Orthorhombic La4Ni3Sn8 from first principles

The starting structure is Materials Project mp-1223411.

VASP relaxed the atoms and the lattice in PBE, with PBE PAW potentials (Ni_pv, Sn_d, La), a 520 eV cutoff, Gaussian smearing of 0.1 eV and 6×6×2 k-points along the computed cell's own vectors. The spins are collinear and spin–orbit coupling is left out, so no moment has an orbital part. An atom's moment is the part within a sphere round it, so the atoms' moments needn't add up to the cell's.

Computing times, on virtual CPUs of a shared Intel Xeon server
Method | k-points | Work | Runs | Total CPU time
PBE (VASP) | 6×6×2 | 1 cell of 15 atoms, relaxed | 4 | 9.2 h
A total includes any relaxation, mostly from another method's geometry, and further runs for band edges, spin states, other properties or references, whose cells and meshes can differ.

The PBE formation energy is against the pure elements, each relaxed by the same method, and has no fitted corrections. In a test on known compounds, such values lay typically 0.05 eV per atom from measured enthalpies, and over 0.18 in one case of ten. It doesn't show whether the crystal is stable against other compounds.

The crystal is orthorhombic, Pmm2 (No. 25), with a = 4.560 Å, b = 4.566 Å, c = 18.059 Å. These and the sites are of the conventional cell, and the computed one has 15 atoms.

Element | Site | Position | Spin moment in PBE (μB)
Ni | 1a | 0, 0, 0.3172 | 0.00
Ni | 1b | 0, 1/2, 0.6904 | 0.00
Ni | 1d | 1/2, 1/2, 0.1807 | 0.00
Sn | 1c | 1/2, 0, 0.9384 | 0.00
Sn | 1a | 0, 0, 0.4549 | 0.00
Sn | 1b | 0, 1/2, 0.5516 | 0.00
Sn | 1d | 1/2, 1/2, 0.0420 | 0.00
Sn | 1a | 0, 0, 0.7572 | 0.00
Sn | 1c | 1/2, 0, 0.2483 | 0.00
Sn | 1d | 1/2, 1/2, 0.7582 | 0.00
Sn | 1b | 0, 1/2, 0.2487 | 0.00
La | 1c | 1/2, 0, 0.6078 | 0.00
La | 1a | 0, 0, 0.1055 | 0.00
La | 1b | 0, 1/2, 0.8928 | 0.00
La | 1d | 1/2, 1/2, 0.3916 | 0.00

Property | Method and value
Net spin moment of the 15-atom cell | PBE gives 0.00 μB
Formation energy | PBE gives −0.659 eV/atom
Volume | PBE gives 25.07 Å³ per atom

In PBE the state given has no atom with a moment of 0.1 μB or more, and no gap or one of under 0.1 eV. Its spins started with sizes of 1.5 μB on Ni. The crystal was first relaxed from a start with parallel spins, and two other patterns of signs were then tried at that geometry. Both ended with much the same moments as the first. An order that wasn't tried may lie lower. The relaxation kept the symmetry of the atoms and their starting spins. Any distortions of under 0.02 Å were then averaged out.